Relaxed structures: Ta2NbN3

In Ta2NbN3, every N atom was replaced by C or P. Each began in the structure of Ta2NbN3, and the atoms and the lattice relaxed within its symmetry.

Ta2NbC3 (P-6), held on the lattice of Ta2NbN3, relaxed in PBE (VASP):
{"group": "P-6", "cell": {"a": 5.235, "c": 2.922}, "sites": [["C", "3j", 0.0714, 0.3331, 0], ["Nb", "1b", 0, 0, 0.5], ["Ta", "1d", "1/3", "2/3", 0.5], ["Ta", "1e", "2/3", "1/3", 0]]}
